Relaxed structures: SnSi7

The amount of Al in SnSi7 was varied, by putting it in place of one Sn atom in cells of 64 and 32 atoms. In each cell the atoms and the lattice relaxed.

SnSi7 (P21/m), relaxed in HSE06:
{"group": "P2_1/m", "cell": {"a": 6.844, "b": 3.905, "c": 13.133, "beta": 100.0}, "sites": [["Si", "2e", 0.0785, 0.25, 0.5364], ["Si", "2e", 0.0915, 0.75, 0.0286], ["Si", "2e", 0.151, 0.75, 0.209], ["Si", "2e", 0.1527, 0.25, 0.7223], ["Si", "2e", 0.3385, 0.25, 0.2605], ["Si", "2e", 0.3397, 0.75, 0.7859], ["Si", "2e", 0.4044, 0.75, 0.9706], ["Sn", "2e", 0.3819, 0.25, 0.4554]]}

Al substituting for Sn in SnSi7 (P21/m), 12.5% Al, relaxed in r2SCAN:
64
Lattice="-6.855 7.7474 -0.0076 -6.855 -7.7474 -0.0076 4.5844 0 12.9678" pbc="T T T"
Si -6.289 -4.841 0.367
Si -9.691 -2.905 0.377
Si -2.836 -2.906 0.385
Si -6.289 -0.972 0.367
Si -9.691 0.968 0.381
Si -2.836 0.968 0.384
Si -6.289 2.909 0.367
Si -6.289 6.778 0.367
Si -6.291 -4.856 2.697
Si -6.295 -0.972 2.708
Si -6.295 2.909 2.708
Si -6.291 6.793 2.697
Si -9.671 -2.903 2.768
Si -2.816 -2.907 2.775
Si -9.684 0.968 2.772
Si -2.814 0.968 2.773
Si -5.126 -6.779 3.426
Si -5.125 -2.918 3.376
Si -5.121 0.968 3.374
Si -5.125 4.854 3.376
Si -8.53 -0.964 3.594
Si -1.671 -0.97 3.6
Si -8.53 2.901 3.594
Si -1.671 2.907 3.6
Al -5.41 -6.779 5.804
Sn -5.275 -3.025 5.905
Sn -5.248 0.968 5.902
Sn -5.275 4.962 5.905
Si -8.449 -0.962 5.999
Si -1.585 -0.953 6.007
Si -8.449 2.899 5.999
Si -1.585 2.89 6.007
Si -7.509 0.968 6.948
Sn -3.873 -5.082 7.042
Si -7.546 -2.91 6.951
Si -0.691 -2.9 6.959
Sn -3.849 -1.036 7.048
Si -0.62 0.968 6.959
Sn -3.849 2.972 7.048
Sn -3.873 7.019 7.042
Si -7.447 -2.908 9.355
Si -0.592 -2.903 9.363
Si -7.448 0.968 9.356
Si -0.589 0.968 9.358
Si -3.999 -4.851 9.568
Si -3.999 -0.97 9.575
Si -3.999 2.907 9.575
Si -3.999 6.788 9.568
Si -2.828 -2.909 10.244
Si -6.306 -0.969 10.183
Si 0.552 -0.966 10.192
Si -2.823 0.968 10.247
Si -6.306 2.906 10.183
Si 0.552 2.902 10.192
Si -2.828 4.846 10.244
Si -2.826 -6.779 10.268
Si -2.832 -6.779 12.595
Si -2.837 -2.91 12.581
Si -6.287 -0.968 12.573
Si 0.568 -0.97 12.581
Si -2.837 0.968 12.586
Si -6.287 2.905 12.573
Si 0.568 2.907 12.581
Si -2.837 4.847 12.581

Al substituting for Sn in SnSi7 (P21/m), 12.5% Al, relaxed in PBEsol:
64
Lattice="-6.8384 7.6851 -0.0048 -6.8384 -7.6851 -0.0048 4.568 0 12.9655" pbc="T T T"
Si -6.271 -4.8 0.364
Si -9.665 -2.881 0.38
Si -2.826 -2.883 0.385
Si -6.272 -0.965 0.374
Si -9.664 0.961 0.382
Si -2.827 0.961 0.385
Si -6.272 2.887 0.374
Si -6.271 6.721 0.364
Si -6.281 -4.816 2.687
Si -6.277 -0.966 2.715
Si -6.277 2.888 2.715
Si -6.281 6.737 2.687
Si -9.639 -2.882 2.764
Si -2.801 -2.882 2.769
Si -9.644 0.961 2.767
Si -2.803 0.961 2.767
Si -5.098 -6.724 3.392
Si -5.1 -2.903 3.367
Si -5.099 0.961 3.375
Si -5.1 4.824 3.367
Si -8.5 -0.96 3.593
Si -1.66 -0.959 3.601
Si -8.5 2.881 3.593
Si -1.66 2.88 3.601
Al -5.493 -6.724 5.747
Sn -5.28 -3.121 5.889
Sn -5.202 0.961 5.904
Sn -5.28 5.042 5.889
Si -8.394 -0.95 5.984
Si -1.601 -0.948 6
Si -8.394 2.872 5.984
Si -1.601 2.869 6
Si -7.539 -2.897 6.969
Si -0.7 -2.867 6.974
Sn -3.865 -1.102 7.047
Si -7.463 0.961 6.957
Si -0.671 0.961 6.992
Sn -3.865 3.023 7.047
Sn -3.81 -5.143 7.083
Sn -3.81 7.064 7.083
Si -7.439 -2.882 9.361
Si -0.601 -2.882 9.366
Si -7.439 0.961 9.356
Si -0.603 0.961 9.376
Si -4.006 -4.817 9.597
Si -4.007 -0.966 9.573
Si -4.007 2.887 9.573
Si -4.006 6.738 9.597
Si -2.826 -2.883 10.244
Si -6.3 -0.959 10.193
Si 0.535 -0.96 10.204
Si -2.829 0.961 10.244
Si -6.3 2.881 10.193
Si 0.535 2.881 10.204
Si -2.826 4.804 10.244
Si -2.817 -6.724 10.283
Si -2.832 -6.724 12.602
Si -2.84 -2.886 12.578
Si -6.278 -0.96 12.577
Si 0.558 -0.962 12.586
Si -2.839 0.961 12.584
Si -6.278 2.881 12.577
Si 0.558 2.884 12.586
Si -2.84 4.807 12.578

Al substituting for Sn in SnSi7 (P21/m), 12.5% Al, relaxed in HSE06:
64
Lattice="-6.8428 7.7611 -0.0041 -6.8428 -7.7611 -0.0041 4.5696 0 12.9401" pbc="T T T"
Si -6.279 -4.85 0.372
Si -9.674 -2.91 0.382
Si -2.832 -2.911 0.386
Si -6.28 -0.973 0.371
Si -9.675 0.97 0.387
Si -2.831 0.97 0.385
Si -6.28 2.913 0.371
Si -6.279 6.79 0.372
Si -6.278 -4.865 2.701
Si -6.285 -0.974 2.708
Si -6.285 2.914 2.708
Si -6.278 6.805 2.701
Si -9.654 -2.908 2.771
Si -2.812 -2.912 2.775
Si -9.669 0.97 2.776
Si -2.808 0.97 2.772
Si -5.118 -6.791 3.431
Si -5.119 -2.92 3.377
Si -5.114 0.97 3.373
Si -5.119 4.861 3.377
Si -8.518 -0.965 3.596
Si -1.668 -0.972 3.597
Si -8.518 2.906 3.596
Si -1.668 2.912 3.597
Al -5.379 -6.791 5.813
Sn -5.26 -3.007 5.901
Sn -5.246 0.97 5.896
Sn -5.26 4.947 5.901
Si -8.448 -0.966 6
Si -1.583 -0.954 6.002
Si -8.448 2.907 6
Si -1.583 2.894 6.002
Si -7.532 -2.914 6.934
Si -0.689 -2.907 6.938
Si -7.507 0.97 6.933
Si -0.614 0.97 6.938
Sn -3.885 -5.066 7.021
Sn -3.848 -1.022 7.032
Sn -3.848 2.963 7.032
Sn -3.885 7.006 7.021
Si -7.438 -2.914 9.336
Si -0.595 -2.907 9.34
Si -7.441 0.97 9.338
Si -0.591 0.97 9.335
Si -3.995 -4.857 9.542
Si -3.995 6.797 9.542
Si -3.996 -0.971 9.555
Si -3.996 2.912 9.555
Si -2.83 -6.791 10.241
Si -2.83 -2.914 10.222
Si -6.301 -0.971 10.163
Si 0.546 -0.967 10.168
Si -2.824 0.97 10.226
Si -6.301 2.911 10.163
Si 0.546 2.907 10.168
Si -2.83 4.855 10.222
Si -2.832 -6.791 12.569
Si -2.837 -2.914 12.558
Si -6.282 -0.97 12.551
Si 0.561 -0.971 12.555
Si -2.837 0.97 12.562
Si -6.282 2.91 12.551
Si 0.561 2.912 12.555
Si -2.837 4.855 12.558

Al substituting for Sn in SnSi7 (P21/m), 25% Al, relaxed in r2SCAN:
32
Lattice="0 -7.7288 0 6.8381 -3.8644 0.0077 -2.2647 3.8644 12.953" pbc="T T T"
Si 4.005 -6.763 0.403
Si 0.565 -4.82 0.379
Si 4.014 -2.898 0.398
Si 0.565 -0.977 0.379
Si 0.564 -4.836 2.713
Si 0.564 -0.961 2.713
Si 4.014 -6.763 2.794
Si 4.031 -2.898 2.788
Si 1.719 -6.763 3.438
Si 1.728 -2.898 3.4
Si 5.172 -8.689 3.612
Si 5.172 -4.836 3.612
Al 1.412 -6.763 5.816
Sn 1.663 -2.898 5.939
Si 5.253 -8.689 6.017
Si 5.253 -4.836 6.017
Si -0.63 -2.898 6.947
Sn 2.96 -5.049 7.025
Sn 2.96 -0.747 7.025
Si -0.662 0.966 6.959
Si -0.582 -2.898 9.356
Si -0.587 0.966 9.353
Si 2.855 -4.842 9.554
Si 2.855 -0.954 9.554
Si 0.556 -4.833 10.185
Si 4.016 -2.898 10.226
Si 0.556 -0.964 10.185
Si 4.026 -6.763 10.269
Si 4.021 -6.763 12.6
Si 0.569 -4.832 12.574
Si 4 -2.898 12.568
Si 0.569 -0.965 12.574

Al substituting for Sn in SnSi7 (P21/m), 25% Al, relaxed in PBEsol:
32
Lattice="0 -7.6935 0 6.8218 -3.8467 0.0071 -2.2605 3.8467 12.9277" pbc="T T T"
Si 3.997 -6.732 0.402
Si 0.564 -4.79 0.376
Si 4.01 -2.885 0.396
Si 0.564 -0.98 0.376
Si 0.564 -4.809 2.706
Si 0.564 -0.961 2.706
Si 4.02 -6.732 2.788
Si 4.027 -2.885 2.78
Si 1.726 -6.732 3.404
Si 1.733 -2.885 3.396
Si 5.168 -8.653 3.607
Si 5.168 -4.811 3.607
Al 1.345 -6.732 5.765
Sn 1.691 -2.885 5.936
Si 5.241 -8.641 6.003
Si 5.241 -4.823 6.003
Si -0.609 -2.885 6.938
Sn 2.95 -5.079 7.014
Sn 2.95 -0.691 7.014
Si -0.697 0.962 6.966
Si -0.585 -2.885 9.337
Si -0.586 0.962 9.346
Si 2.842 -4.826 9.539
Si 2.842 -0.944 9.539
Si 0.552 -4.807 10.171
Si 4.003 -2.885 10.195
Si 0.552 -0.963 10.171
Si 4.019 -6.732 10.255
Si 3.982 -2.885 12.532
Si 4.015 -6.732 12.582
Si 0.566 -4.811 12.554
Si 0.566 -0.959 12.554

Al substituting for Sn in SnSi7 (P21/m), 25% Al, relaxed in HSE06:
32
Lattice="0 -7.7069 0 6.8409 -3.8535 0.01 -2.2614 3.8535 12.9376" pbc="T T T"
Si 4.007 -6.744 0.403
Si 0.566 -4.804 0.378
Si 4.019 -2.89 0.399
Si 0.566 -0.976 0.378
Si 0.565 -4.821 2.711
Si 0.565 -0.959 2.711
Si 4.02 -6.744 2.791
Si 4.035 -2.89 2.786
Si 1.724 -6.744 3.428
Si 1.733 -2.89 3.398
Si 5.177 -8.664 3.611
Si 5.177 -4.823 3.611
Al 1.391 -6.744 5.8
Sn 1.674 -2.89 5.934
Si 5.253 -8.658 6.014
Si 5.253 -4.829 6.014
Si -0.615 -2.89 6.938
Sn 2.968 -5.051 7.02
Sn 2.968 -0.729 7.02
Si -0.672 0.963 6.951
Si -0.579 -2.89 9.344
Si -0.585 0.963 9.341
Si 2.857 -4.831 9.546
Si 2.857 -0.949 9.546
Si 0.559 -4.82 10.174
Si 4.021 -2.89 10.212
Si 0.559 -0.961 10.174
Si 4.033 -6.744 10.26
Si 4.027 -6.744 12.589
Si 0.573 -4.819 12.561
Si 4.004 -2.89 12.552
Si 0.573 -0.961 12.561
